Orthorhombic Mn3Co from first principles

Mn3Co was modelled from Fe3Co (Cmmm; itself made from Fe by substitution) by replacing Fe by Mn.

How was it computed?
We optimised the atoms and lattice with plane-wave LDA in VASP, keeping the symmetry. For comparison we relaxed it with the machine-learned potential SevenNet-l3i5.

Computing times, on virtual CPUs of a shared server
Method | k-points | One run
LDA (VASP) | 16×16×5 | 4.2 min on 2 CPUs
SevenNet-l3i5 | n/a | under 1 s on 1 CPU
One run is the wall time to compute the 4-atom cell from scratch, at fixed geometry with those k-points, plus any analysis of its bands, orbitals and charges, which differs between methods.

A machine-learned potential finds that this structure, once disturbed, distorts and gains at least 7 meV per atom. The density of states is a broadened average over interpolated bands, and can be 20% or more from the value at the Fermi level itself. The formation energy's elemental references include antiferromagnetic fcc Mn. The Fermi velocity is from interpolated bands, which at times puts it 10 to 20% too low. Bulk Mn3Co was computed with parallel spins. At its relaxed geometry under LDA, one antiparallel start ends about 15 meV per magnetic atom higher, and no other order was tried.

Where are the atoms?
The crystal is orthorhombic (Cmmm). Its primitive cell in fractional coordinates:
a, b, c = 2.362, 2.362, 7.844 Å; α, β, γ = 90°, 90°, 111.45°
Mn 0 0 0
Mn 0.5 0.5 0.7526
Mn 0.5 0.5 0.2474
Co 0 0 0.5

What is known of its stability?
At 0 K, SevenNet-l3i5 finds it unstable, with imaginary vibration at the zone centre (down to 95i cm⁻¹). In LDA it is unstable against its elements.

What does the calculation predict?
Property | LDA | SevenNet-l3i5
Formation energy (eV/atom) | 0.140 | 0.024
Spin moment per atom (μB) | 0.70 | n/a
Volume per atom (Å³) | 10.18 | 10.94
Density of states at E_F (states/eV per atom) | 2.06 | n/a
Mean Fermi velocity (10⁵ m/s) | 2.1 | n/a

It has no band gap in LDA, and the states at the Fermi level are mainly Mn d and Co d. In Quantum ESPRESSO, LDA gives a spin moment per atom of 0.80 μB.